Crystal record: Ba2FeMoO6 (Fm-3m)

The starting structure is Materials Project mp-18995.

VASP relaxed the atoms and the lattice in PBE+U, with PBE PAW potentials (O, Fe_pv, Mo_pv, Ba_sv_GW), a 520 eV cutoff, Gaussian smearing of 0.05 eV, U = 5.3 eV on Fe d, U = 4.38 eV on Mo d and 5×5×5 k-points along the computed cell's own vectors. r2SCAN was run once at that geometry, with no U, from the same starting spins. The spins are collinear and spin–orbit coupling is left out, so no moment has an orbital part. An atom's moment is the part within a sphere round it, so the atoms' moments needn't add up to the cell's. In a test, such moments on V to Ni lay typically 0.2 to 0.4 μB from measured ordered moments. In a test, a search of spin orders like the one below ended with antiparallel spins for three in four known antiferromagnets, and with parallel ones for seven in eight ferromagnets.

Computing times, on virtual CPUs of a shared Intel Xeon server
Method | k-points | Work | Runs | Total CPU time
PBE+U (VASP) | 5×5×5 | 1 cell of 10 atoms, relaxed | 7 | 2.3 h
r2SCAN (VASP) | 5×5×5 | 1 cell of 10 atoms, fixed geometry | 1 | 3.9 min
A total includes any relaxation, mostly from another method's geometry, and further runs for band edges, spin states, other properties or references, whose cells and meshes can differ.

In a metal, r2SCAN tends to overstate moments. The PBE+U formation energy is against the pure elements, each relaxed by the same method but with no U on Fe or Mo. It includes the fitted corrections of Wang et al. (2021) that the Materials Project uses: −0.687 eV for each O, −2.256 eV for each Fe and −3.202 eV for each Mo. In a test on known compounds, such values lay typically 0.05 eV per atom from measured enthalpies, and over 0.18 in one case of ten. It doesn't show whether the crystal is stable against other compounds.

Property | Method and value
Net spin moment of the 10-atom cell | PBE+U gives 4.00 μB, r2SCAN gives 4.00 μB
Formation energy | PBE+U gives −2.537 eV/atom
Volume | PBE+U gives 13.44 Å³ per atom

In PBE+U the state given has antiparallel spins that don't cancel, and no gap or one of under 0.1 eV. Its spins started with sizes of 5 μB on Fe and 1 μB on Mo. The crystal was first relaxed from a start with parallel spins, and two other patterns of signs were then tried at that geometry. The first state is the one given. The nearest other had antiparallel spins that cancel, and lay 224 meV per atom of Fe or Mo above it. An order that wasn't tried may lie lower. The relaxation kept the symmetry of the atoms and their starting spins. Any distortions of under 0.02 Å were then averaged out. The crystal started in the space group C2/m and ended in Fm-3m.

The crystal is cubic, Fm-3m (No. 225), with a = 8.131 Å. These and the sites are of the conventional cell, and the computed one has 10 atoms.

Element | Site | Position | Spin moment in PBE+U (μB) | Spin moment in r2SCAN (μB)
O | 24e | 0, 0, 0.2565 | 0.09 | 0.08
Fe | 4a | 0, 0, 0 | 4.16 | 3.92
Mo | 4b | 0, 0, 1/2 | −0.74 | −0.43
Ba | 8c | 1/4, 1/4, 1/4 | 0.00 | 0.00

The measured lattice constant a is 8.069 Å (Rammeh et al., 2004; one of 2 reports), while PBE+U gives 8.131 Å. The measured saturation moment per atom is 0.37 μB at 8 K (Goko et al., 2002; the middle of 4 reports; it includes the orbital moment), while PBE+U gives 0.40 μB. The measured ordered moment of Fe is 4.1 μB at 10 K (Chmaissem et al., 2005; it includes the orbital moment), while PBE+U gives 4.16 μB. The measured ordered moment of Mo is −0.58 μB at 10 K (Chmaissem et al., 2005; it includes the orbital moment).